Crystal record: Hf2As2S (P-3m1)

Hf2As2S was modelled from Hf2N2S (P-3m1) by replacing N by As.

Method
We optimised the atoms and lattice with plane-wave PBEsol in VASP, keeping the symmetry. For comparison we relaxed it with the machine-learned potential PET-OMat-S+D3(BJ), r2SCAN (GPAW) and PBE (GPAW).

Computing times, on virtual CPUs of a shared server
Method | k-points | One run
PBEsol (VASP) | 7×7×4 | not given
PBE (GPAW) | 7×7×4 | 82 s on 2 CPUs
r2SCAN (GPAW) | 7×7×4 | 4.1 min on 8 CPUs
PET-OMat-S+D3(BJ) | n/a | under 1 s on 1 CPU
One run is the wall time to compute the 5-atom cell from scratch, at fixed geometry with those k-points, plus any analysis of its bands, orbitals and charges, which differs between methods.

An atom moved by 1.1 Å as the cell relaxed, so its bonds may not be those that it was built with. The cell's proportions changed by 39% as it relaxed. The formation energy's elemental references include the S8 molecule.

Structure
Trigonal, P-3m1 (No. 164), with a = 3.662 Å, c = 9.108 Å
As 2d (2/3, 1/3, 0.344)
S 1a (0, 0, 0)
Hf 2d (1/3, 2/3, 0.178)

Hf has 3 As at 2.60 and 3 S at 2.66 Å.

Properties
Band gap (eV): PBEsol gives 0.00, r2SCAN gives 0.73, PBE gives 0.28
Formation energy (eV/atom): PBEsol gives −0.778, PET-OMat-S+D3(BJ) gives −0.806, PBE gives −0.765
Volume per atom (Å³): PBEsol gives 21.15, PET-OMat-S+D3(BJ) gives 20.84, r2SCAN gives 23.86, PBE gives 24.32
Highest TO phonon at Γ (cm⁻¹): PBEsol gives 290, PET-OMat-S+D3(BJ) gives 285

It has no band gap in PBEsol.

Stability
At 0 K, PBEsol in the program Quantum ESPRESSO finds no imaginary vibration at the zone centre, though local-orbital PBEsol in the program CP2K finds it unstable against strain.